Computed properties of CdSn5Te2S4 (C2/m)

CdSn5Te2S4 was built from CdSn5Te6 (C2/m) by replacing 66.7% of the Te by S in an ordered pattern.

VASP relaxed the cell in r2SCAN, with PBE PAW potentials (S, Cd, Sn_d, Te), a 450 eV cutoff, Gaussian smearing of 0.02 eV. That geometry also served for G0W0@r2SCAN (VASP). A copy was also relaxed with PBEsol (VASP).

Computing times, on virtual CPUs of a shared AMD EPYC server
Method | k-points | One run
r2SCAN (VASP) | 4×4×4 | not given
r2SCAN (GPAW) | 4×4×4 | 7.5 min on 8 CPUs
PBEsol (VASP) | 4×4×4 | not given
SCAN (VASP) | 4×4×4 | not given
B3LYP (VASP) | 2×2×2 | not given
HSE06 (VASP) | 2×2×2 | not given
G0W0@r2SCAN (VASP) | 2×2×2 | not given
One run is the wall time to compute the 12-atom cell from scratch, at fixed geometry with those k-points, plus any analysis of its bands, orbitals and charges, which differs between methods.

A machine-learned potential finds that this structure, once disturbed, distorts and gains at least 29 meV per atom. The G0W0@r2SCAN k-mesh misses a band edge, which was reached by a step of 0.32 eV along the r2SCAN bands. Spin-orbit coupling is left out of the properties listed below, though the crystal holds Te. The formation energy's elemental references include the S8 molecule.

Method | Band gap (eV) | Formation energy (eV/atom) | Volume per atom (Å³)
r2SCAN | 0.18 | −0.349 | 26.55
G0W0@r2SCAN | 0.29 | n/a | n/a
PBEsol | 0.00 | −0.364 | 25.56

The hybrid B3LYP in the program VASP disagrees on the band gap, giving 0.92 eV.

At 0 K, the machine-learned potential SevenNet-l3i5 finds it unstable, with imaginary vibration at the zone centre (down to 89i cm⁻¹).

The crystal is monoclinic (C2/m). Its primitive cell in POSCAR format:
CdSn5Te2S4
1.0
3.6303 -6.3573 0.0353
3.6303 6.3573 0.0353
-2.3492 0 6.88
Cd Sn Te S
1 5 2 4
Direct
0 0 0
0.5 0.5 0.5
0.6815 0.3185 0
0.3185 0.6815 0
0.8146 0.1854 0.5
0.1854 0.8146 0.5
0.2413 0.2413 0.7651
0.7587 0.7587 0.2349
0.0951 0.4187 0.2574
0.9049 0.5813 0.7426
0.5813 0.9049 0.7426
0.4187 0.0951 0.2574